Orthorhombic SrMg3S4 from first principles

This crystal was built from SrCa3S4 (Cmmm) by replacing Ca by Mg.

r2SCAN: meta-GGA DFT (VASP), gave the structure
HSE06: hybrid DFT (Quantum ESPRESSO), at the r2SCAN geometry

Computing times, on virtual CPUs of a shared Intel Xeon server
Method | k-points | One run
r2SCAN (VASP) | 4×4×7 | not given
GLLB-SC (GPAW) | 4×4×7 | 1.8 min on 2 CPUs
mBJ (VASP) | 4×4×7 | not given
HSE06 (Quantum ESPRESSO) | 2×2×4 | not given
M06 (VASP) | 2×2×4 | not given
One run is the wall time to compute the 8-atom cell from scratch, at fixed geometry with those k-points, plus any analysis of its bands, orbitals and charges, which differs between methods.

The formation energy's elemental references include the S8 molecule. A mobility here is the drift mobility that phonons alone allow, with no impurities, defects or alloy disorder; a Hall mobility can be 0.6 to 2 times that. It is from the Boltzmann equation at the r2SCAN geometry, with bands fitted to a separate HSE06 run and spin–orbit coupling added. The phonons and couplings are PBEsol's, as the program for them takes no meta-GGA. The phonons are adjusted to match the speeds of sound and zone-centre vibrations of r2SCAN (VASP), and PBEsol's permittivity is lowered by a rule tuned to measured ones. In tests with r2SCAN the mobility was 0.7 to 1.2 times the highest measured one for the purest crystals (Si, Ge, GaAs and InP). Across 33 crystals this ratio was typically 1.3, as it was with PBEsol, and between 0.8 and 5 in four cases out of five. A change of under about 10% can be numerical.

The crystal is orthorhombic (Cmmm). Its primitive cell in JSON:
{"lattice_angstrom": [[3.852, -5.4187, 0.0], [3.852, 5.4187, 0.0], [0.0, 0.0, 3.8385]], "species": ["S", "S", "S", "S", "Mg", "Mg", "Mg", "Sr"], "fractional": [[0.2744, 0.2744, 0.5], [0.7256, 0.7256, 0.5], [0.7372, 0.2628, 0.0], [0.2628, 0.7372, 0.0], [0.5, 0.5, 0.0], [0.0, 0.5, 0.5], [0.5, 0.0, 0.5], [0.0, 0.0, 0.0]]}

Property | Method and value
Band gap (eV) | r2SCAN gives 2.85, HSE06 gives 3.23
Formation energy (eV/atom) | r2SCAN gives −1.785
Volume per atom (Å³) | r2SCAN gives 20.03
Electron mobility at 300 K (mean over directions), in cm²/(V s) | r2SCAN gives 84.9

In r2SCAN the gap is indirect; the valence edge is mainly S p; the conduction edge is mainly Mg s. GLLB-SC in the program GPAW disagrees on the band gap, giving 4.83 eV. M06 typically makes a semiconductor's gap 0.5 eV too wide. The hybrid M06 in the program VASP disagrees on the band gap, giving 4.12 eV.

At 0 K, r2SCAN finds no imaginary vibration at the zone centre.